Relaxed structures: AgAuTe

Films of AgAuTe with (100) faces were cut to different thicknesses. Each has the bulk's composition, and bare surfaces. Indices refer to the conventional cell of the ordered crystal (Cmcm). The in-plane lattice was held at the bulk's, and all atoms relaxed.

The (100) surface of AgAuTe (Cmcm), 4.4 Å film, relaxed in PBEsol (VASP):
12
Lattice="8.5916 0 0 0 7.787 0 0 0 15.2016" pbc="T T F"
Ag 4.296 0.239 5.817
Ag 4.296 4.132 5.817
Te 6.055 2.185 6.021
Te 2.536 6.079 6.021
Au 8.22 2.185 7.486
Au 0.371 6.079 7.486
Au 3.924 2.185 7.715
Au 4.667 6.079 7.715
Te 1.759 2.185 9.18
Te 6.832 6.079 9.18
Ag 0 0.239 9.384
Ag 0 4.132 9.384

The (100) surface of AgAuTe (Cmcm), 6.6 Å film, relaxed in PBEsol (VASP):
18
Lattice="8.5916 0 0 0 7.787 0 0 0 17.4032" pbc="T T F"
Te 5.858 2.185 6.022
Te 2.734 6.079 6.022
Au 8.331 2.185 6.867
Au 0.261 6.079 6.867
Ag 4.296 0.239 7.168
Ag 4.296 4.132 7.168
Ag 0 0.239 8.702
Te 1.849 2.185 8.702
Au 5.731 2.185 8.702
Ag 0 4.132 8.702
Au 2.86 6.079 8.702
Te 6.742 6.079 8.702
Ag 4.296 0.239 10.235
Ag 4.296 4.132 10.235
Au 8.331 2.185 10.536
Au 0.261 6.079 10.536
Te 5.858 2.185 11.381
Te 2.734 6.079 11.381

The (100) surface of AgAuTe (Cmcm), 8.8 Å film, relaxed in PBEsol (VASP):
24
Lattice="8.5916 0 0 0 7.787 0 0 0 19.6048" pbc="T T F"
Te 5.768 2.185 6.101
Te 2.824 6.079 6.101
Au 8.141 2.185 7.175
Au 0.45 6.079 7.175
Ag 4.296 0.239 7.315
Ag 4.296 4.132 7.315
Te 1.926 2.185 8.238
Te 6.665 6.079 8.238
Au 5.73 2.185 8.799
Au 2.862 6.079 8.799
Ag 0 0.239 9.231
Ag 0 4.132 9.231
Ag 4.296 0.239 10.374
Ag 4.296 4.132 10.374
Au 1.434 2.185 10.806
Au 7.157 6.079 10.806
Te 6.222 2.185 11.367
Te 2.37 6.079 11.367
Ag 0 0.239 12.29
Ag 0 4.132 12.29
Au 3.845 2.185 12.43
Au 4.746 6.079 12.43
Te 1.472 2.185 13.504
Te 7.119 6.079 13.504
